Crystal record: RbCrTi3O8 (Cm)

The starting structure is that of KMnSn3O8 (Cm), with Mn replaced by Cr, K replaced by Rb, and Sn replaced by Ti.

Method
VASP relaxed the atoms and the lattice in PBE+U, with PBE PAW potentials (O, Ti_pv, Cr_pv, Rb_sv), a 520 eV cutoff, Gaussian smearing of 0.05 eV, U = 3.7 eV on Cr d and 8×8×8 k-points along the computed cell's own vectors. r2SCAN was run once at that geometry, with no U, from the same starting spins. Its potential for Cr has the 3p shell in the core. The spins are collinear and spin–orbit coupling is left out, so no moment has an orbital part. An atom's moment is the part within a sphere round it, so the atoms' moments needn't add up to the cell's. In a test, such moments on V to Ni lay typically 0.2 to 0.4 μB from measured ordered moments. In a test, a search of spin orders like the one below ended with antiparallel spins for three in four known antiferromagnets, and with parallel ones for seven in eight ferromagnets.

Computing times, on virtual CPUs of a shared server
Method | k-points | Work | Runs | Total CPU time
PBE+U (VASP) | 8×8×8 | 1 cell of 13 atoms, relaxed | 6 | 5.1 h
r2SCAN (VASP) | 8×8×8 | 1 cell of 13 atoms, fixed geometry | 1 | 1.7 h
A total includes any relaxation, mostly from another method's geometry, and further runs for band edges, spin states, other properties or references, whose cells and meshes can differ.

The PBE+U formation energy is against the pure elements, each relaxed by the same method but with no U on Cr. It includes the fitted corrections of Wang et al. (2021) that the Materials Project uses: −0.687 eV for each O and −1.999 eV for each Cr. In a test on known compounds, such values lay typically 0.05 eV per atom from measured enthalpies, and over 0.18 in one case of ten. It doesn't show whether the crystal is stable against other compounds.

Structure
The crystal is monoclinic (Cm). Its 13-atom cell in extended XYZ format, in Å:
13
Lattice="0 -3.0203 0 -7.2052 1.5102 0.0681 -0.0215 1.5102 -7.2684" pbc="T T T"
O -5.122 1.51 -4.488
O -2.106 -1.51 -2.674
O -4.513 0 -2.088
O -2.701 0 -5.062
O -2.573 0 -0.356
O -4.627 0 -6.914
O -0.389 -1.51 -4.628
O -6.831 1.51 -2.572
Ti -3.521 -1.51 -1.243
Ti -5.892 0 -3.502
Ti -1.397 0 -3.742
Cr -3.716 1.51 -5.921
Rb -7.178 0 0.058

Spin moments in μB, in the same order of atoms:
PBE+U: −0.02 0.00 0.00 −0.03 −0.01 −0.02 0.00 0.00 0.02 0.02 0.03 2.93 0.00
r2SCAN: −0.01 0.00 0.00 −0.01 0.00 0.00 0.00 0.00 0.02 0.03 0.04 2.85 0.00

Results
Property | Method and value
Net spin moment of the 13-atom cell | PBE+U gives 3.00 μB, r2SCAN gives 2.99 μB
Formation energy | PBE+U gives −3.133 eV/atom
Volume | PBE+U gives 12.17 Å³ per atom

In PBE+U the state given has parallel spins, and a gap at the computed k-points. Its spins started with sizes of 0.6 μB on Ti and 4 μB on Cr. The crystal was first relaxed from a start with parallel spins, and two other patterns of signs were then tried at that geometry. The first state is the one given. The nearest other had antiparallel spins that cancel, and lay within 1 meV per atom of Cr of it, above or below. So small a difference leaves the true order open. The relaxation kept the symmetry of the atoms and their starting spins. Any distortions of under 0.02 Å were then averaged out.